Relaxed structures: KMnO2

One point defect at a time was put into KMnO2: O vacancy (5-fold site); K vacancy. The perfect cell has 32 atoms. Its lattice was held, and the atoms relaxed.

KMnO2 (Pnma), spin-polarized, relaxed in PBEsol (Quantum ESPRESSO):
{"group": "Pnma", "cell": {"a": 12.647, "b": 2.854, "c": 6.213}, "sites": [["K", "4c", 0.1412, 0.75, 0.5177], ["Mn", "4c", 0.0934, 0.75, 0.0102], ["O", "4c", 0.0424, 0.25, 0.1933], ["O", "4c", 0.1648, 0.25, 0.8734]]}

A neutral O vacancy (5-fold site) in KMnO2 (Pnma), 32-atom cell, spin-polarized, relaxed in PBEsol (Quantum ESPRESSO):
31
Lattice="0 5.7085 0 0 -2.8542 -6.2129 -12.6469 0 0" pbc="T T T"
Mn -5.234 -0.729 -6.193
Mn -5.234 2.156 -6.193
K -1.97 -2.141 -6.076
K -1.578 0.714 -6.016
O -8.391 -0.716 -5.456
O -8.391 2.143 -5.456
O -5.766 0.714 -5.1
O -5.775 -2.141 -4.926
O -12.109 0.714 -4.282
O -12.117 3.568 -4.279
O -2.076 -0.712 -3.845
O -2.076 2.139 -3.845
K -8.106 0.714 -3.237
K -8.106 3.568 -3.243
Mn -11.464 -0.714 -3.148
K -4.553 -0.704 -3.065
Mn -11.464 2.141 -3.148
K -4.553 2.131 -3.065
Mn -1.179 0.714 -2.983
Mn -1.169 3.568 -3.005
O -10.551 0.714 -2.31
O -10.557 3.568 -2.303
O -0.524 -0.713 -1.862
O -0.524 2.14 -1.862
O -6.846 2.142 -1.245
O -6.846 4.993 -1.245
O -4.315 0.714 -0.874
Mn -7.449 0.714 -0.063
K -10.84 2.135 -0.095
Mn -7.503 3.568 -0.105
K -10.84 5.001 -0.095

A neutral K vacancy in KMnO2 (Pnma), 32-atom cell, spin-polarized, relaxed in PBEsol (Quantum ESPRESSO):
31
Lattice="0 5.7085 0 0 -2.8542 -6.2129 -12.6469 0 0" pbc="T T T"
Mn -5.571 2.146 -6.017
Mn -5.527 -0.708 -5.929
Mn -8.04 -2.127 -5.426
Mn -8.04 0.711 -5.426
O -1.212 -0.708 -5.02
O -1.223 2.146 -5.006
O -5.981 -2.167 -4.739
O -5.981 0.751 -4.739
O -8.772 -0.708 -4.405
O -8.808 2.146 -4.431
O -11.513 0.716 -4.303
O -11.513 3.576 -4.303
Mn -0.748 0.72 -3.848
Mn -0.748 3.572 -3.848
Mn -10.621 -0.708 -3.326
Mn -10.607 2.146 -3.32
K -4.308 2.146 -3.093
O -0.802 -0.708 -2.587
O -0.982 2.146 -2.58
K -7.479 0.715 -2.462
K -7.479 3.577 -2.462
O -10.171 0.728 -2.186
O -10.171 3.564 -2.186
O -4.885 0.741 -0.819
O -4.885 3.551 -0.819
K -2.24 0.695 -0.701
K -2.24 3.597 -0.701
K -11.725 2.146 -0.42
O -7.542 2.146 -0.372
O -7.598 5 -0.395
K -10.803 5 -0.192
